Relaxed structures: Mg2HgZnSe4

Films of Mg2HgZnSe4 with (100) faces were cut to different thicknesses. Each has the bulk's composition, and bare surfaces. Indices refer to the conventional cell of the ordered crystal (I-42m). On the tetragonal axes of the simpler crystal in which Zn and Hg aren't told apart, (100) is of the type {110}. The in-plane lattice was held at the bulk's, and all atoms relaxed.

The (100) surface of Mg2HgZnSe4 (I-42m), 5.9 Å film, relaxed in PBEsol (Quantum ESPRESSO):
16
Lattice="5.9308 0 0 0 11.6992 0 0 0 18.7427" pbc="T T F"
Se 2.114 2.051 6.313
Se 3.817 9.648 6.313
Zn 2.965 0 6.95
Mg 0.519 2.543 8.091
Mg 5.411 9.156 8.091
Hg 2.965 5.85 8.754
Se 4.188 1.535 8.888
Se 1.743 10.164 8.888
Se 1.223 4.314 9.855
Se 4.708 7.385 9.855
Hg 0 0 9.989
Mg 3.485 3.307 10.652
Mg 2.446 8.392 10.652
Zn 0 5.85 11.793
Se 5.079 3.798 12.429
Se 0.852 7.901 12.429

The (100) surface of Mg2HgZnSe4 (I-42m), 8.9 Å film, relaxed in PBEsol (Quantum ESPRESSO):
24
Lattice="5.9308 0 0 0 11.6992 0 0 0 21.7082" pbc="T T F"
Hg 2.965 5.85 6.352
Se 0.937 0.768 6.68
Se 4.993 10.931 6.68
Zn 2.965 0 8.063
Mg 0.306 2.56 8.453
Mg 5.625 9.139 8.453
Se 1.433 4.619 9.232
Se 4.498 7.08 9.232
Se 4.18 1.579 9.497
Se 1.75 10.12 9.497
Hg 0 0 10.854
Mg 2.965 3.469 10.854
Zn 0 5.85 10.854
Mg 2.965 8.23 10.854
Se 1.75 1.579 12.211
Se 4.18 10.12 12.211
Se 4.498 4.619 12.476
Se 1.433 7.08 12.476
Mg 5.625 2.56 13.255
Mg 0.306 9.139 13.255
Zn 2.965 0 13.645
Se 4.993 0.768 15.028
Se 0.937 10.931 15.028
Hg 2.965 5.85 15.357

The (100) surface of Mg2HgZnSe4 (I-42m), 11.9 Å film, relaxed in PBEsol (Quantum ESPRESSO):
32
Lattice="5.9308 0 0 0 11.6992 0 0 0 24.6736" pbc="T T F"
Hg 2.965 5.85 6.417
Se 0.921 0.786 6.604
Se 5.009 10.913 6.604
Zn 2.965 0 7.968
Mg 0.219 2.516 8.402
Mg 5.711 9.183 8.402
Se 1.452 4.49 9.249
Se 4.479 7.209 9.249
Se 4.146 1.504 9.474
Se 1.785 10.195 9.474
Zn 0 5.85 10.656
Hg 0 0 10.923
Mg 2.767 3.135 10.933
Mg 3.164 8.565 10.933
Se 4.559 4.421 12.198
Se 1.371 7.278 12.198
Se 1.594 1.428 12.476
Se 4.337 10.271 12.476
Mg 5.732 2.715 13.741
Mg 0.199 8.984 13.741
Hg 2.965 5.85 13.751
Zn 2.965 0 14.017
Se 1.18 4.346 15.199
Se 4.75 7.353 15.199
Se 4.417 1.36 15.425
Se 1.513 10.339 15.425
Mg 3.185 3.333 16.272
Mg 2.746 8.366 16.272
Zn 0 5.85 16.705
Se 3.887 5.064 18.07
Se 2.044 6.636 18.07
Hg 0 0 18.257

The (100) surface of Mg2HgZnSe4 (I-42m), 14.8 Å film, relaxed in PBEsol (Quantum ESPRESSO):
40
Lattice="5.9308 0 0 0 11.6992 0 0 0 27.639" pbc="T T F"
Hg 2.965 5.85 6.384
Se 0.923 0.784 6.614
Se 5.008 10.915 6.614
Zn 2.965 0 7.981
Mg 0.233 2.511 8.421
Mg 5.698 9.189 8.421
Se 1.469 4.494 9.231
Se 4.461 7.205 9.231
Se 4.159 1.49 9.495
Se 1.772 10.209 9.495
Zn 0 5.85 10.634
Mg 2.82 3.173 10.921
Mg 3.111 8.526 10.921
Hg 0 0 10.957
Se 4.58 4.469 12.208
Se 1.351 7.231 12.208
Se 1.576 1.504 12.461
Se 4.354 10.196 12.461
Zn 2.965 0 13.82
Mg 0 3.001 13.82
Hg 2.965 5.85 13.82
Mg 0 8.698 13.82
Se 4.354 1.504 15.178
Se 1.576 10.196 15.178
Se 1.351 4.469 15.431
Se 4.58 7.231 15.431
Hg 0 0 16.682
Mg 3.111 3.173 16.718
Mg 2.82 8.526 16.718
Zn 0 5.85 17.005
Se 1.772 1.49 18.144
Se 4.159 10.209 18.144
Se 4.461 4.494 18.408
Se 1.469 7.205 18.408
Mg 5.698 2.511 19.218
Mg 0.233 9.189 19.218
Zn 2.965 0 19.658
Se 5.008 0.784 21.025
Se 0.923 10.915 21.025
Hg 2.965 5.85 21.255
